Relaxed structures: BiSb3Se4Te2

Biaxial strain was applied to BiSb3Se4Te2 in the (001) plane. Positive strain is tensile. Indices refer to the conventional cell of the ordered crystal (Pm). On the hexagonal axes of the simpler crystal in which Sb and Bi aren't told apart, (001) is of the type {0001}. The atoms and the rest of the lattice relaxed, so that the only stress is the imposed one.

BiSb3Se4Te2 (Pm), relaxed in PBE+D3(BJ) (Quantum ESPRESSO):
{"group": "Pm", "cell": {"a": 7.179, "b": 4.135, "c": 9.863, "beta": 103.97}, "sites": [["Bi", "1a", 0.4012, 0, 0.2105], ["Sb", "1a", 0.5917, 0, 0.7762], ["Sb", "1b", 0.1005, 0.5, 0.7922], ["Sb", "1b", 0.9098, 0.5, 0.2204], ["Se", "1a", 0.2105, 0, 0.6308], ["Se", "1a", 0.7999, 0, 0.3757], ["Se", "1b", 0.2813, 0.5, 0.3771], ["Se", "1b", 0.7087, 0.5, 0.6245], ["Te", "1a", 0.994, 0, 0.9984], ["Te", "1b", 0.5024, 0.5, 0.9942]]}

BiSb3Se4Te2 (Pm), relaxed in PBE+D3 (VASP):
{"group": "Pm", "cell": {"a": 7.247, "b": 4.174, "c": 10.016, "beta": 103.85}, "sites": [["Bi", "1a", 0.3998, 0, 0.2075], ["Sb", "1a", 0.5921, 0, 0.7785], ["Sb", "1b", 0.1024, 0.5, 0.7955], ["Sb", "1b", 0.9096, 0.5, 0.2179], ["Se", "1a", 0.2137, 0, 0.6375], ["Se", "1a", 0.7981, 0, 0.3685], ["Se", "1b", 0.2778, 0.5, 0.3702], ["Se", "1b", 0.7103, 0.5, 0.6316], ["Te", "1a", 0.9949, 0, 0.9982], ["Te", "1b", 0.5013, 0.5, 0.9946]]}

BiSb3Se4Te2 (Pm), +0.8% biaxial strain in the (001) plane, relaxed in PBE+D3(BJ) (Quantum ESPRESSO):
{"group": "Pm", "cell": {"a": 7.237, "b": 4.168, "c": 9.787, "beta": 104.19}, "sites": [["Bi", "1a", 0.4012, 0, 0.2111], ["Sb", "1a", 0.5914, 0, 0.7754], ["Sb", "1b", 0.1009, 0.5, 0.7918], ["Sb", "1b", 0.9101, 0.5, 0.221], ["Se", "1a", 0.211, 0, 0.6305], ["Se", "1a", 0.8003, 0, 0.3762], ["Se", "1b", 0.2808, 0.5, 0.3775], ["Se", "1b", 0.708, 0.5, 0.624], ["Te", "1a", 0.9945, 0, 0.9983], ["Te", "1b", 0.5018, 0.5, 0.9943]]}

BiSb3Se4Te2 (Pm), +0.8% biaxial strain in the (001) plane, relaxed in PBE+D3 (VASP):
{"group": "Pm", "cell": {"a": 7.305, "b": 4.207, "c": 9.924, "beta": 104.07}, "sites": [["Bi", "1a", 0.3998, 0, 0.2086], ["Sb", "1a", 0.5919, 0, 0.7774], ["Sb", "1b", 0.103, 0.5, 0.7947], ["Sb", "1b", 0.91, 0.5, 0.2188], ["Se", "1a", 0.2144, 0, 0.6367], ["Se", "1a", 0.7987, 0, 0.3693], ["Se", "1b", 0.277, 0.5, 0.371], ["Se", "1b", 0.7091, 0.5, 0.6307], ["Te", "1a", 0.9957, 0, 0.998], ["Te", "1b", 0.5003, 0.5, 0.9949]]}

BiSb3Se4Te2 (Pm), +1.6% biaxial strain in the (001) plane, relaxed in PBE+D3(BJ) (Quantum ESPRESSO):
{"group": "Pm", "cell": {"a": 7.295, "b": 4.201, "c": 9.706, "beta": 104.43}, "sites": [["Bi", "1a", 0.4015, 0, 0.2122], ["Sb", "1a", 0.5914, 0, 0.7752], ["Sb", "1b", 0.1009, 0.5, 0.7908], ["Sb", "1b", 0.9103, 0.5, 0.221], ["Se", "1a", 0.2115, 0, 0.6302], ["Se", "1a", 0.8009, 0, 0.3762], ["Se", "1b", 0.2802, 0.5, 0.3778], ["Se", "1b", 0.7071, 0.5, 0.6238], ["Te", "1a", 0.9952, 0, 0.9981], ["Te", "1b", 0.5009, 0.5, 0.9947]]}

BiSb3Se4Te2 (Pm), +1.6% biaxial strain in the (001) plane, relaxed in PBE+D3 (VASP):
{"group": "Pm", "cell": {"a": 7.363, "b": 4.24, "c": 9.838, "beta": 104.29}, "sites": [["Bi", "1a", 0.3998, 0, 0.2098], ["Sb", "1a", 0.5916, 0, 0.7763], ["Sb", "1b", 0.1037, 0.5, 0.794], ["Sb", "1b", 0.9104, 0.5, 0.2196], ["Se", "1a", 0.2152, 0, 0.636], ["Se", "1a", 0.7995, 0, 0.3701], ["Se", "1b", 0.2762, 0.5, 0.3718], ["Se", "1b", 0.7076, 0.5, 0.6296], ["Te", "1a", 0.9967, 0, 0.9978], ["Te", "1b", 0.4994, 0.5, 0.9952]]}

BiSb3Se4Te2 (Pm), +2.4% biaxial strain in the (001) plane, relaxed in PBE+D3(BJ) (Quantum ESPRESSO):
{"group": "Pm", "cell": {"a": 7.352, "b": 4.234, "c": 9.626, "beta": 104.66}, "sites": [["Bi", "1a", 0.4014, 0, 0.2126], ["Sb", "1a", 0.5911, 0, 0.7742], ["Sb", "1b", 0.1017, 0.5, 0.7906], ["Sb", "1b", 0.9109, 0.5, 0.2218], ["Se", "1a", 0.2123, 0, 0.6301], ["Se", "1a", 0.8015, 0, 0.3766], ["Se", "1b", 0.2793, 0.5, 0.3779], ["Se", "1b", 0.7058, 0.5, 0.6233], ["Te", "1a", 0.996, 0, 0.9979], ["Te", "1b", 0.4999, 0.5, 0.9949]]}

BiSb3Se4Te2 (Pm), +2.4% biaxial strain in the (001) plane, relaxed in PBE+D3 (VASP):
{"group": "Pm", "cell": {"a": 7.421, "b": 4.274, "c": 9.751, "beta": 104.49}, "sites": [["Bi", "1a", 0.3992, 0, 0.21], ["Sb", "1a", 0.591, 0, 0.7743], ["Sb", "1b", 0.1057, 0.5, 0.7943], ["Sb", "1b", 0.9115, 0.5, 0.2213], ["Se", "1a", 0.2166, 0, 0.6357], ["Se", "1a", 0.8002, 0, 0.3708], ["Se", "1b", 0.2749, 0.5, 0.3724], ["Se", "1b", 0.7055, 0.5, 0.6284], ["Te", "1a", 0.9976, 0, 0.9976], ["Te", "1b", 0.4977, 0.5, 0.9954]]}

BiSb3Se4Te2 (Pm), +2.4% biaxial strain in the (001) plane, relaxed in r2SCAN+D3(BJ) (VASP):
{"group": "Pm", "cell": {"a": 7.369, "b": 4.233, "c": 9.943, "beta": 103.96}, "sites": [["Bi", "1a", 0.3937, 0, 0.2021], ["Sb", "1a", 0.5898, 0, 0.7709], ["Sb", "1b", 0.1146, 0.5, 0.8038], ["Sb", "1b", 0.9135, 0.5, 0.2234], ["Se", "1a", 0.2227, 0, 0.6438], ["Se", "1a", 0.7986, 0, 0.3651], ["Se", "1b", 0.2694, 0.5, 0.3653], ["Se", "1b", 0.7021, 0.5, 0.6318], ["Te", "1a", 0.9989, 0, 0.9983], ["Te", "1b", 0.4967, 0.5, 0.9955]]}

BiSb3Se4Te2 (Pm), +2.4% biaxial strain in the (001) plane, other dimensions held, relaxed in PBE+D3(BJ) (Quantum ESPRESSO):
{"group": "Pm", "cell": {"a": 7.352, "b": 4.234, "c": 9.877, "beta": 104.31}, "sites": [["Bi", "1a", 0.3994, 0, 0.2079], ["Sb", "1a", 0.5908, 0, 0.7761], ["Sb", "1b", 0.1042, 0.5, 0.7955], ["Sb", "1b", 0.9112, 0.5, 0.22], ["Se", "1a", 0.2146, 0, 0.6363], ["Se", "1a", 0.7998, 0, 0.3701], ["Se", "1b", 0.2771, 0.5, 0.3713], ["Se", "1b", 0.7071, 0.5, 0.6298], ["Te", "1a", 0.9961, 0, 0.998], ["Te", "1b", 0.4997, 0.5, 0.9949]]}

BiSb3Se4Te2 (Pm), +2.4% biaxial strain in the (001) plane, other dimensions held, relaxed in PBE+D3 (VASP):
{"group": "Pm", "cell": {"a": 7.421, "b": 4.274, "c": 10.03, "beta": 104.17}, "sites": [["Bi", "1a", 0.3968, 0, 0.204], ["Sb", "1a", 0.5907, 0, 0.7772], ["Sb", "1b", 0.1081, 0.5, 0.8002], ["Sb", "1b", 0.9118, 0.5, 0.2183], ["Se", "1a", 0.2192, 0, 0.6437], ["Se", "1a", 0.7987, 0, 0.3624], ["Se", "1b", 0.2725, 0.5, 0.3642], ["Se", "1b", 0.7066, 0.5, 0.6368], ["Te", "1a", 0.998, 0, 0.9976], ["Te", "1b", 0.4974, 0.5, 0.9956]]}
